Relaxed structures: Ta6PtSn

In Ta6PtSn, every Pt atom was replaced by Cu or Ag. Each began in the structure of Ta6PtSn, and the atoms and the lattice relaxed within its symmetry.

Ta6PtSn (Pm-3), relaxed in MS-PBEl (VASP):
{"group": "Pm-3", "cell": {"a": 5.207}, "sites": [["Pt", "1a", 0, 0, 0], ["Sn", "1b", 0.5, 0.5, 0.5], ["Ta", "6f", 0, 0.5, 0.2456]]}

Ta6PtSn (Pm-3), relaxed in TPSS (VASP):
{"group": "Pm-3", "cell": {"a": 5.228}, "sites": [["Pt", "1a", 0, 0, 0], ["Sn", "1b", 0.5, 0.5, 0.5], ["Ta", "6f", 0, 0.5, 0.2462]]}

Ta6CuSn (Pm-3), relaxed in PBEsol (our DFT code):
{"group": "Pm-3", "cell": {"a": 5.172}, "sites": [["Cu", "1a", 0, 0, 0], ["Sn", "1b", 0.5, 0.5, 0.5], ["Ta", "6f", 0, 0.5, 0.2464]]}

Ta6CuSn (Pm-3), relaxed in MS-PBEl (VASP):
{"group": "Pm-3", "cell": {"a": 5.183}, "sites": [["Cu", "1a", 0, 0, 0], ["Sn", "1b", 0.5, 0.5, 0.5], ["Ta", "6f", 0, 0.5, 0.2465]]}

Ta6AgSn (Pm-3), relaxed in PBEsol (our DFT code):
{"group": "Pm-3", "cell": {"a": 5.222}, "sites": [["Ag", "1a", 0, 0, 0], ["Sn", "1b", 0.5, 0.5, 0.5], ["Ta", "6f", 0, 0.5, 0.2486]]}

Ta6AgSn (Pm-3), relaxed in MS-PBEl (VASP):
{"group": "Pm-3", "cell": {"a": 5.235}, "sites": [["Ag", "1a", 0, 0, 0], ["Sn", "1b", 0.5, 0.5, 0.5], ["Ta", "6f", 0, 0.5, 0.2488]]}

Ta6AgSn (Pm-3), relaxed in TPSS (VASP):
{"group": "Pm-3", "cell": {"a": 5.253}, "sites": [["Ag", "1a", 0, 0, 0], ["Sn", "1b", 0.5, 0.5, 0.5], ["Ta", "6f", 0, 0.5, 0.2488]]}
